Relaxed structures: PtPd2Se6

In PtPd2Se6, every Pt atom was replaced by Hf or W. Each began in the structure of PtPd2Se6, and the atoms and the lattice relaxed within its symmetry.

PtPd2Se6 (C2/m), relaxed in rVV10:
{"group": "C2/m", "cell": {"a": 12.027, "b": 3.831, "c": 8.311, "beta": 93.31}, "sites": [["Pd", "4i", 0.1658, 0.5, 0.3319], ["Pt", "2a", 0, 0, 0], ["Se", "4i", 0.0217, 0, 0.3083], ["Se", "4i", 0.1419, 0.5, 0.0199], ["Se", "4i", 0.1903, 0.5, 0.6435]]}

HfPd2Se6 (C2/m), relaxed in rVV10:
{"group": "C2/m", "cell": {"a": 12.096, "b": 3.784, "c": 10.508, "beta": 116.61}, "sites": [["Hf", "2a", 0, 0, 0], ["Pd", "4i", 0.1647, 0.5, 0.3314], ["Se", "4i", 0.0016, 0, 0.2591], ["Se", "4i", 0.1759, 0.5, 0.5779], ["Se", "4i", 0.1775, 0.5, 0.09]]}

WPd2Se6 (C2/m), unstable to distortion according to a learned potential, relaxed in rVV10:
{"group": "C2/m", "cell": {"a": 12.931, "b": 3.639, "c": 8.425, "beta": 98.1}, "sites": [["Pd", "4i", 0.1668, 0.5, 0.3296], ["Se", "4i", 0.0188, 0, 0.3029], ["Se", "4i", 0.1434, 0.5, 0.0138], ["Se", "4i", 0.1916, 0.5, 0.6388], ["W", "2a", 0, 0, 0]]}

HfPd2Se6 (C2/m), held on the lattice of PtPd2Se6, relaxed in r2SCAN+rVV10:
{"group": "C2/m", "cell": {"a": 11.863, "b": 3.747, "c": 8.165, "beta": 93.98}, "sites": [["Hf", "2a", 0, 0, 0], ["Pd", "4i", 0.1666, 0.5, 0.3316], ["Se", "4i", 0.0216, 0, 0.3205], ["Se", "4i", 0.1511, 0.5, 0.0165], ["Se", "4i", 0.1902, 0.5, 0.6405]]}

HfPd2Se6 (C2/m), held on the lattice of PtPd2Se6, relaxed in rVV10:
{"group": "C2/m", "cell": {"a": 12.032, "b": 3.831, "c": 8.313, "beta": 93.35}, "sites": [["Hf", "2a", 0, 0, 0], ["Pd", "4i", 0.1658, 0.5, 0.3307], ["Se", "4i", 0.0197, 0, 0.3196], ["Se", "4i", 0.1505, 0.5, 0.0141], ["Se", "4i", 0.1902, 0.5, 0.6409]]}
